Relaxed structures: CrN

In CrN, every Cr atom was replaced by Fe or Mo. Each began in the structure of CrN, and the atoms and the lattice relaxed within its symmetry.

CrN (I4/mmm), spin-polarized, relaxed in AM05 (VASP):
{"group": "I4/mmm", "cell": {"a": 2.878, "c": 4.062}, "sites": [["Cr", "2a", 0, 0, 0], ["N", "2b", 0, 0, 0.5]]}

CrN (I4/mmm), spin-polarized, relaxed in SCAN+rVV10 (VASP):
{"group": "I4/mmm", "cell": {"a": 2.94, "c": 4.128}, "sites": [["Cr", "2a", 0, 0, 0], ["N", "2b", 0, 0, 0.5]]}

CrN (I4/mmm), spin-polarized, relaxed in HSE03 (our DFT code):
{"group": "I4/mmm", "cell": {"a": 2.94, "c": 4.136}, "sites": [["Cr", "2a", 0, 0, 0], ["N", "2b", 0, 0, 0.5]]}

CrN (I4/mmm), spin-polarized, relaxed in vdW-DF-cx (SIESTA):
{"group": "I4/mmm", "cell": {"a": 2.898, "c": 4.083}, "sites": [["Cr", "2a", 0, 0, 0], ["N", "2b", 0, 0, 0.5]]}

FeN (started in I4/mmm), spin-polarized, relaxed in HSE06 (our DFT code):
{"group": "Fm-3m", "cell": {"a": 4.24}, "sites": [["Fe", "4a", 0, 0, 0], ["N", "4b", 0, 0, 0.5]]}

MoN (started in Fm-3m), unstable to distortion according to a learned potential, relaxed in HSE06 (our DFT code):
{"group": "I4/mmm", "cell": {"a": 3.033, "c": 4.281}, "sites": [["Mo", "2a", 0, 0, 0], ["N", "2b", 0, 0, 0.5]]}

MoN (started in Fm-3m), unstable to distortion according to a learned potential, relaxed in HSE03 (our DFT code):
{"group": "I4/mmm", "cell": {"a": 3.035, "c": 4.283}, "sites": [["Mo", "2a", 0, 0, 0], ["N", "2b", 0, 0, 0.5]]}

MoN (started in Fm-3m), unstable to distortion according to a learned potential, relaxed in vdW-DF-cx (SIESTA):
{"group": "I4/mmm", "cell": {"a": 3.056, "c": 4.312}, "sites": [["Mo", "2a", 0, 0, 0], ["N", "2b", 0, 0, 0.5]]}

MoN (I4/mmm), held on the lattice of CrN, relaxed in SCAN+rVV10 (VASP):
{"group": "I4/mmm", "cell": {"a": 2.94, "c": 4.128}, "sites": [["Mo", "2a", 0, 0, 0], ["N", "2b", 0, 0, 0.5]]}

MoN (I4/mmm), held on the lattice of CrN, relaxed in HSE06 (our DFT code):
{"group": "I4/mmm", "cell": {"a": 2.939, "c": 4.135}, "sites": [["Mo", "2a", 0, 0, 0], ["N", "2b", 0, 0, 0.5]]}

MoN (I4/mmm), held on the lattice of CrN, relaxed in HSE03 (our DFT code):
{"group": "I4/mmm", "cell": {"a": 2.94, "c": 4.136}, "sites": [["Mo", "2a", 0, 0, 0], ["N", "2b", 0, 0, 0.5]]}
